Relaxed structures: GeO2

In GeO2, one Ge atom in 8 was replaced by B or Sb. All runs used one cell of 24 atoms, in which the atoms and the lattice relaxed.

B substituting for Ge in GeO2 (P42/mnm), 1 in 8, spin-polarized, relaxed in r2SCAN (VASP):
24
Lattice="-4.4145 4.4844 0 4.4252 4.4943 0 -0.0054 -4.4893 -5.661" pbc="T T T"
O 1.342 1.326 -5.658
O -1.411 3.159 -5.501
O 0.999 -0.945 -4.249
O -0.825 0.717 -4.249
O 3.567 0.863 -4.249
Ge 2.188 2.221 -4.249
B -2.074 3.203 -4.249
O 0.876 3.598 -4.249
O -1.411 3.159 -2.996
Ge -0.03 -0.046 -2.836
O -3.083 1.288 -2.793
O 1.342 1.326 -2.839
O 3.059 3.05 -2.792
Ge 0.063 4.508 -2.831
Ge -2.248 2.174 -1.484
O -0.878 0.841 -1.438
Ge 2.172 2.179 -1.353
O -3.604 3.539 -1.434
O 0.816 3.544 -1.402
O -0.872 5.33 -1.399
O -1.361 3.045 -0.044
Ge -0.025 4.444 -0.001
Ge -4.357 4.503 -0.005
O -3.078 5.778 -0.044

B substituting for Ge in GeO2 (P42/mnm), 1 in 8, spin-polarized, relaxed in PBEsol (VASP):
24
Lattice="-4.4358 4.4962 0 4.4385 4.4982 0 -0.0014 -4.4972 -5.6747" pbc="T T T"
Ge -0.03 -0.048 -5.673
O 1.346 1.328 -5.674
O -1.416 3.164 -5.514
O 1.006 -0.956 -4.259
O -0.826 0.712 -4.259
O 3.577 0.861 -4.259
Ge 2.191 2.226 -4.259
B -2.082 3.207 -4.259
O 0.871 3.603 -4.259
O -1.416 3.164 -3.004
Ge -0.03 -0.048 -2.845
O -3.091 1.3 -2.816
O 1.346 1.328 -2.844
O 3.063 3.049 -2.795
Ge 0.066 4.528 -2.835
Ge -2.264 2.175 -1.497
O -0.882 0.841 -1.444
O -3.624 3.551 -1.439
O 0.813 3.552 -1.405
O -0.881 5.338 -1.399
Ge 2.173 2.176 -1.346
O -1.374 3.048 -0.048
Ge -4.371 4.527 -0.008
O -3.089 5.797 -0.027

Sb substituting for Ge in GeO2 (P42/mnm), 1 in 8, relaxed in r2SCAN (VASP):
{"group": "Immm", "cell": {"a": 6.338, "b": 6.359, "c": 11.78}, "sites": [["Ge", "2d", 0, 0.5, 0], ["Ge", "4i", 0, 0, 0.1267], ["Ge", "4i", 0, 0, 0.3722], ["Ge", "4j", 0, 0.5, 0.2441], ["O", "4g", 0, 0.1914, 0], ["O", "4h", 0, 0.1852, 0.5], ["O", "8l", 0, 0.1948, 0.2504], ["O", "8m", 0.1937, 0.5, 0.123], ["O", "8m", 0.1996, 0.5, 0.3661], ["Sb", "2b", 0, 0.5, 0.5]]}
